Relaxed structures: Cd2Hg2ZnTe5

Films of Cd2Hg2ZnTe5 with (11-20) faces were cut to different thicknesses. Each has the bulk's composition, and bare surfaces. Indices refer to the conventional cell of the ordered crystal (R3m). The in-plane lattice was held at the bulk's, and all atoms relaxed.

The (11-20) surface of Cd2Hg2ZnTe5 (R3m), 4.6 Å film, relaxed in PBE (Quantum ESPRESSO):
20
Lattice="19.1263 0.0001 0 -1.1235 7.9498 0 0 0 15.3153" pbc="T T F"
Te 12.65 0.331 6.223
Te 4.667 1.817 6.205
Te 8.088 5.035 6.193
Te 0.151 6.505 6.206
Te 15.764 3.343 6.465
Hg 10.61 5.794 7.237
Zn 14.968 0.957 7.301
Hg 7.195 2.563 7.268
Cd 2.645 7.311 7.28
Cd 18.338 4.107 7.368
Cd 18.899 0.132 7.947
Cd 3.207 3.336 8.036
Zn 14.406 4.932 8.014
Hg 6.633 6.538 8.047
Hg 11.172 1.819 8.078
Te 15.203 7.318 8.851
Te 8.65 1.06 9.122
Te 0.712 2.53 9.109
Te 12.088 4.306 9.093
Te 4.106 5.792 9.11

The (11-20) surface of Cd2Hg2ZnTe5 (R3m), 6.9 Å film, relaxed in PBE (Quantum ESPRESSO):
30
Lattice="19.1263 0.0001 0 -1.1235 7.9498 0 0 0 17.6306" pbc="T T F"
Te 12.588 0.478 6.274
Te 4.49 1.965 6.281
Te 7.927 5.183 6.253
Te -0.082 6.741 6.285
Te 15.602 3.489 6.507
Hg 10.58 5.835 6.922
Hg 7.152 2.556 6.969
Cd 18.291 4.142 7.009
Cd 2.584 7.302 6.98
Zn 15.012 0.995 7.137
Te 8.702 1.058 8.815
Hg 11.625 1.413 8.815
Te 0.687 2.592 8.815
Cd 3.573 2.956 8.815
Te 12.046 4.297 8.815
Zn 14.73 4.567 8.815
Te 4.114 5.802 8.815
Hg 7.078 6.124 8.815
Te 15.183 7.347 8.815
Cd -1.043 7.708 8.815
Zn 15.012 0.995 10.493
Cd 18.291 4.142 10.622
Hg 7.152 2.556 10.662
Hg 10.58 5.835 10.709
Cd 2.584 7.302 10.65
Te 15.602 3.489 11.123
Te 4.49 1.965 11.349
Te -0.082 6.741 11.346
Te 12.588 0.478 11.356
Te 7.927 5.183 11.378

The (11-20) surface of Cd2Hg2ZnTe5 (R3m), 9.3 Å film, relaxed in PBE (Quantum ESPRESSO):
40
Lattice="19.1263 0.0001 0 -1.1235 7.9498 0 0 0 19.9459" pbc="T T F"
Te 8.042 5.115 6.136
Te 12.651 0.37 6.165
Te 4.499 1.974 6.212
Te -0.076 6.702 6.209
Te 15.601 3.46 6.557
Hg 7.107 2.602 7.087
Hg 10.629 5.8 7.087
Cd 2.519 7.373 7.074
Cd 18.255 4.183 7.17
Zn 14.97 0.989 7.256
Hg 11.367 1.617 8.337
Hg 6.882 6.429 8.326
Cd 3.489 3.072 8.621
Cd 17.985 7.796 8.603
Zn 14.652 4.617 8.753
Te 4.07 5.883 8.888
Te 15.139 7.367 8.93
Te 8.603 1.173 8.989
Te 0.643 2.633 8.953
Te 12 4.319 9.035
Te 12.562 0.344 10.911
Te 15.7 3.392 11.016
Te 8.041 5.148 10.957
Te 0.081 6.608 10.993
Te 4.632 1.908 11.058
Zn 15.214 0.642 11.192
Cd 18.547 3.821 11.343
Cd 2.928 7.047 11.325
Hg 7.444 2.454 11.62
Hg 10.806 5.592 11.609
Zn 14.408 4.964 12.69
Cd 18.817 0.208 12.776
Hg 11.191 1.825 12.859
Cd 3.081 3.398 12.872
Hg 6.545 6.577 12.859
Te 15.04 7.434 13.389
Te 0.486 2.727 13.736
Te 3.937 5.949 13.734
Te 8.604 1.14 13.81
Te 12.089 4.345 13.781
